Relaxed structures: La2Pt4ZnGa3

One point defect at a time was put into La2Pt4ZnGa3: Ga vacancy (5-fold site); Pt-on-Ga antisite (5-fold site); Pt-on-La antisite. The perfect cell has 30 atoms. Its lattice was held, and the atoms relaxed.

A neutral Ga vacancy (5-fold site) in La2Pt4ZnGa3 (P-4m2), 30-atom cell, relaxed in r2SCAN:
29
Lattice="-4.2781 -4.2781 0 -8.5561 4.2781 0 0 0 -10.6193" pbc="T T T"
Pt -6.417 -2.139 -10.587
Pt -4.278 0 -10.589
Ga -10.695 0 -9.25
Ga -6.454 0.037 -9.316
Ga -2.102 -0.037 -9.316
La -4.307 -2.111 -8.028
La -4.249 2.111 -8.028
La -8.556 2.139 -7.844
Pt -6.404 -0.014 -6.784
Pt -2.152 0.014 -6.784
Pt -10.695 0 -6.744
Ga -4.299 -4.141 -5.303
Zn -6.417 -2.139 -5.287
Zn -2.286 -2.121 -5.319
Ga -8.535 -0.137 -5.303
Ga -4.278 0 -5.286
Zn -6.27 2.121 -5.319
Pt -8.556 2.139 -4.16
Pt -4.336 -2.069 -3.742
Pt -4.22 2.069 -3.742
La -10.695 0 -2.685
La -2.015 -0.131 -2.597
La -6.541 0.131 -2.597
Ga -4.238 -2.189 -1.238
Ga -8.596 -2.089 -1.238
Pt -10.546 2.102 -0.055
Pt -6.566 2.176 -0.055
Pt -8.596 0.156 -0.04
Pt -8.516 4.122 -0.04

A neutral Ga vacancy (5-fold site) in La2Pt4ZnGa3 (P-4m2), 30-atom cell, relaxed in PBEsol:
29
Lattice="-4.1806 -4.1806 0 -8.3612 4.1806 0 0 0 -10.8266" pbc="T T T"
Pt -6.271 -2.09 -10.788
Pt -4.181 0 -10.787
Ga -6.311 0.042 -9.462
Ga -2.051 -0.042 -9.462
Ga -10.452 0 -9.421
La -4.209 -2.062 -8.168
La -4.152 2.062 -8.168
La -8.361 2.09 -8.003
Pt -10.452 0 -6.916
Pt -6.274 -0.003 -6.94
Pt -2.087 0.003 -6.94
Ga -4.189 -4.067 -5.399
Zn -6.271 -2.09 -5.4
Zn -2.212 -2.081 -5.413
Ga -8.352 -0.114 -5.399
Ga -4.181 0 -5.403
Zn -6.149 2.081 -5.413
Pt -8.361 2.09 -4.139
Pt -4.241 -2.017 -3.807
Pt -4.121 2.017 -3.807
La -1.968 -0.121 -2.658
La -10.452 0 -2.73
La -6.394 0.121 -2.658
Ga -8.39 -2.062 -1.315
Ga -4.152 -2.118 -1.315
Pt -8.392 0.129 -0.055
Pt -10.317 2.059 -0.066
Pt -6.405 2.122 -0.066
Pt -8.33 4.052 -0.055

A neutral Pt-on-Ga antisite (5-fold site) in La2Pt4ZnGa3 (P-4m2), 30-atom cell, relaxed in r2SCAN:
30
Lattice="-4.2781 -4.2781 0 -8.5561 4.2781 0 0 0 -10.6193" pbc="T T T"
Pt -6.417 -2.139 -10.562
Pt -4.278 0 -10.576
Pt -8.606 0.082 -10.571
Pt -10.622 2.088 -10.575
Pt -6.491 2.19 -10.575
Pt -8.506 4.196 -10.571
Ga -6.456 0.042 -9.277
Ga -2.101 -0.042 -9.277
Ga -10.695 0 -9.156
La -4.319 -2.106 -8.025
La -4.237 2.106 -8.025
La -8.556 2.139 -7.836
Pt -6.343 -0.045 -6.769
Pt -2.213 0.045 -6.769
Pt -10.695 0 -6.667
Ga -4.339 -4.107 -5.366
Ga -8.495 -0.171 -5.366
Zn -6.417 -2.139 -5.263
Zn -2.332 -2.093 -5.345
Zn -6.224 2.093 -5.345
Ga -4.278 0 -5.238
Pt -8.556 2.139 -4.39
Pt -4.34 -2.105 -3.736
Pt -4.217 2.105 -3.736
La -10.695 0 -2.692
La -2.05 -0.102 -2.585
La -6.506 0.102 -2.585
Pt -8.556 2.139 -1.795
Ga -4.257 -2.171 -1.238
Ga -8.577 -2.107 -1.238

A neutral Pt-on-Ga antisite (5-fold site) in La2Pt4ZnGa3 (P-4m2), 30-atom cell, relaxed in PBEsol:
30
Lattice="-4.1806 -4.1806 0 -8.3612 4.1806 0 0 0 -10.8266" pbc="T T T"
Pt -6.271 -2.09 -10.762
Pt -4.181 0 -10.775
Pt -8.4 0.083 -10.789
Pt -10.375 2.048 -10.793
Pt -6.347 2.133 -10.793
Pt -8.322 4.098 -10.789
Ga -6.31 0.048 -9.424
Ga -2.051 -0.048 -9.424
Ga -10.452 0 -9.324
La -4.218 -2.068 -8.174
La -4.143 2.068 -8.174
La -8.361 2.09 -7.946
Pt -6.191 -0.045 -6.935
Pt -2.17 0.045 -6.935
Pt -10.452 0 -6.832
Ga -4.246 -4.01 -5.464
Ga -8.296 -0.171 -5.464
Zn -6.271 -2.09 -5.373
Zn -2.286 -2.042 -5.444
Zn -6.075 2.042 -5.444
Ga -4.181 0 -5.344
Pt -8.361 2.09 -4.424
Pt -4.248 -2.052 -3.781
Pt -4.114 2.052 -3.781
La -10.452 0 -2.76
La -2.011 -0.092 -2.645
La -6.35 0.092 -2.645
Pt -8.361 2.09 -1.846
Ga -8.382 -2.059 -1.299
Ga -4.16 -2.121 -1.299

A neutral Pt-on-La antisite in La2Pt4ZnGa3 (P-4m2), 30-atom cell, relaxed in r2SCAN:
30
Lattice="-4.2781 -4.2781 0 -8.5561 4.2781 0 0 0 -10.6193" pbc="T T T"
Pt -6.394 -2.181 -10.592
Pt -2.182 -2.171 -10.589
Pt -8.581 -0.055 -10.589
Pt -4.273 -0.075 -10.616
Pt -6.456 2.107 -10.586
Ga -10.72 -0.021 -9.239
Ga -6.442 -0.024 -9.247
Ga -2.123 -0.047 -9.229
Pt -8.568 3.386 -8.019
La -4.276 -2.157 -7.901
La -4.318 2.109 -7.95
Pt -6.422 -0.06 -6.76
Pt -10.574 -0.078 -6.716
Pt -2.249 -0.009 -6.671
Zn -10.532 2.07 -5.38
Ga -8.521 4.06 -5.419
Zn -6.472 -2.14 -5.277
Ga -8.529 0.018 -5.323
Ga -4.33 0.011 -5.268
Zn -6.494 2.062 -5.336
Pt -4.216 -2.273 -4.042
Pt -8.534 2.085 -3.762
Pt -4.346 2.168 -3.838
La -6.427 -0.039 -2.659
La -2.113 -0.033 -2.727
La -10.744 -0.046 -2.642
Ga -4.277 -2.146 -1.457
Ga -8.6 2.083 -1.282
Ga -4.286 2.08 -1.302
Pt -4.294 -4.266 -0.125

A neutral Pt-on-La antisite in La2Pt4ZnGa3 (P-4m2), 30-atom cell, relaxed in PBEsol:
30
Lattice="-4.1806 -4.1806 0 -8.3612 4.1806 0 0 0 -10.8266" pbc="T T T"
Pt -6.276 -2.086 -10.795
Pt -2.104 -2.102 -10.807
Pt -8.359 -0.053 -10.814
Pt -4.226 -0.024 -10.784
Pt -6.297 2.063 -10.769
Ga -10.423 0.009 -9.388
Ga -2.097 -0.018 -9.407
Ga -6.335 0.009 -9.311
Pt -8.356 3.08 -8.356
La -4.174 -2.136 -8.067
La -4.226 2.057 -8.037
Pt -10.456 -0.072 -6.893
Pt -2.081 -0.057 -6.896
Pt -6.265 -0.069 -6.837
Ga -8.407 0.035 -5.471
Zn -10.329 2.012 -5.466
Zn -6.291 -2.166 -5.392
Ga -4.137 -0.004 -5.414
Zn -6.365 2.043 -5.426
Ga -8.351 4.01 -5.442
Pt -4.113 -2.166 -4.015
Pt -4.239 2.114 -3.929
Pt -8.366 2.022 -3.809
La -6.278 -0.044 -2.82
La -10.505 -0.025 -2.68
La -2.049 -0.027 -2.741
Ga -4.192 -2.054 -1.456
Ga -4.2 2.04 -1.398
Ga -8.367 2.034 -1.345
Pt -4.183 -4.155 -0.105
